Relaxed structures: PdTa2S2Se4

Biaxial strain was applied to PdTa2S2Se4 in the (010) plane. Positive strain is tensile. Indices refer to the conventional cell of the ordered crystal (C2/m). The atoms and the rest of the lattice relaxed, so that the only stress is the imposed one.

PdTa2S2Se4 (C2/m), -1% biaxial strain in the (010) plane, relaxed in PBE+D3(BJ) (GPAW):
{"group": "C2/m", "cell": {"a": 11.937, "b": 3.324, "c": 10.292, "beta": 117.17}, "sites": [["Pd", "2a", 0, 0, 0], ["S", "4i", 0.0098, 0, 0.2326], ["Se", "4i", 0.1503, 0.5, 0.5333], ["Se", "4i", 0.2318, 0, 0.1277], ["Ta", "4i", 0.179, 0.5, 0.2859]]}

PdTa2S2Se4 (C2/m), +1% biaxial strain in the (010) plane, relaxed in PBE+D3(BJ) (GPAW):
{"group": "C2/m", "cell": {"a": 12.178, "b": 3.307, "c": 10.5, "beta": 117.17}, "sites": [["Pd", "2a", 0, 0, 0], ["S", "4i", 0.0119, 0, 0.2305], ["Se", "4i", 0.1521, 0.5, 0.5332], ["Se", "4i", 0.2283, 0, 0.1289], ["Ta", "4i", 0.1795, 0.5, 0.2874]]}

PdTa2S2Se4 (C2/m), +2% biaxial strain in the (010) plane, relaxed in PBE+D3(BJ) (GPAW):
{"group": "C2/m", "cell": {"a": 12.299, "b": 3.299, "c": 10.604, "beta": 117.17}, "sites": [["Pd", "2a", 0, 0, 0], ["S", "4i", 0.0129, 0, 0.2296], ["Se", "4i", 0.1531, 0.5, 0.5333], ["Se", "4i", 0.2266, 0, 0.1294], ["Ta", "4i", 0.1796, 0.5, 0.2881]]}

PdTa2S2Se4 (C2/m), +2% biaxial strain in the (010) plane, other dimensions held, relaxed in PBE+D3(BJ) (GPAW):
{"group": "C2/m", "cell": {"a": 12.299, "b": 3.315, "c": 10.604, "beta": 117.17}, "sites": [["Pd", "2a", 0, 0, 0], ["S", "4i", 0.0133, 0, 0.2297], ["Se", "4i", 0.1535, 0.5, 0.5335], ["Se", "4i", 0.2266, 0, 0.1297], ["Ta", "4i", 0.1797, 0.5, 0.2882]]}
